Relaxed structures: CrMoCN

In CrMoCN, every Mo atom was replaced by V, Ru or W. Each began in the structure of CrMoCN, and the atoms and the lattice relaxed within its symmetry.

CrRuCN (R3m), held on the lattice of CrMoCN, spin-polarized, relaxed in PBE (VASP):
{"group": "R3m", "cell": {"a": 3.033, "c": 14.576}, "sites": [["C", "3a", 0, 0, 0.9962], ["Cr", "3a", 0, 0, 0.7523], ["N", "3a", 0, 0, 0.4851], ["Ru", "3a", 0, 0, 0.2664]]}
